Relaxed structures: TaNbN

One point defect at a time was put into TaNbN: N vacancy (site 1 of 2); Ta vacancy; Nb-on-Ta antisite. The perfect cell has 27 atoms. Its lattice was held, and the atoms relaxed.

A neutral N vacancy (site 1 of 2) in TaNbN (P31m), 27-atom cell, relaxed in PBE (VASP):
{"group": "R3", "cell": {"a": 9.202, "c": 14.926}, "sites": [["N", "3a", 0, 0, 0.1651], ["N", "3a", 0, 0, 0.8333], ["N", "9b", 0.0001, 0.3329, 0.3337], ["N", "9b", 0.0001, 0.6655, 0.4995], ["Nb", "9b", 0.22, 0.7779, 0.2509], ["Nb", "9b", 0.2205, 0.4441, 0.9164], ["Nb", "9b", 0.2206, 0.7774, 0.5845], ["Ta", "9b", 0.1095, 0.5555, 0.7491], ["Ta", "9b", 0.1097, 0.2223, 0.7501], ["Ta", "9b", 0.1102, 0.8877, 0.4165]]}

A neutral Ta vacancy in TaNbN (P31m), 27-atom cell, relaxed in PBE (VASP):
26
Lattice="-2.6563 4.6008 4.9755 -2.6563 -4.6008 4.9755 5.3125 0 4.9755" pbc="T T T"
Nb -0.909 -1.574 3.733
Nb 1.758 0.067 3.82
Nb -0.821 1.556 3.82
N -0.005 -0.009 4.989
Ta -1.775 -3.075 6.191
Ta 0.885 -1.501 6.178
Ta -1.743 0.016 6.178
Ta 3.521 0.008 6.213
Ta -1.753 3.054 6.213
N 0.006 -3.065 7.43
N -2.657 -1.527 7.43
N 2.635 -1.538 7.442
N -2.649 1.513 7.442
N 2.706 1.497 7.484
N -0.056 3.092 7.484
Nb -0.837 -1.45 8.609
Nb 1.754 -3.065 8.716
Nb -3.531 -0.014 8.716
Nb 1.815 0.034 8.739
Nb -0.879 1.589 8.739
Nb 1.765 3.057 8.652
N 2.638 4.569 9.944
N -0.022 -0.038 9.983
Ta 0.88 -1.595 11.222
Ta -1.822 -0.036 11.222
Ta 0.868 1.504 11.19

A neutral Nb-on-Ta antisite in TaNbN (P31m), 27-atom cell, relaxed in PBE (VASP):
27
Lattice="-2.6563 4.6008 4.9755 -2.6563 -4.6008 4.9755 5.3125 0 4.9755" pbc="T T T"
Nb -0.887 -1.536 3.742
Nb 1.767 0.005 3.746
Nb -0.879 1.533 3.746
N -0.001 -0.002 4.975
Ta -1.772 -3.069 6.21
Ta 0.884 -1.53 6.21
Ta -1.767 0 6.21
Ta 3.544 0.001 6.212
Nb 0.884 1.531 6.22
Ta -1.771 3.07 6.212
N 0.001 -3.068 7.453
N -2.657 -1.534 7.453
N 2.655 -1.532 7.454
N -2.655 1.533 7.454
N 2.665 1.53 7.463
N -0.008 3.072 7.463
Nb 1.771 -3.069 8.717
Nb -0.88 -1.525 8.707
Nb -3.543 -0.001 8.717
Nb 1.773 0 8.722
Nb -0.887 1.535 8.722
Nb 1.77 3.066 8.716
N -0.002 -0.004 9.955
N 2.655 4.599 9.95
Ta 0.884 -1.536 11.189
Ta -1.772 -0.002 11.189
Ta 0.884 1.531 11.187
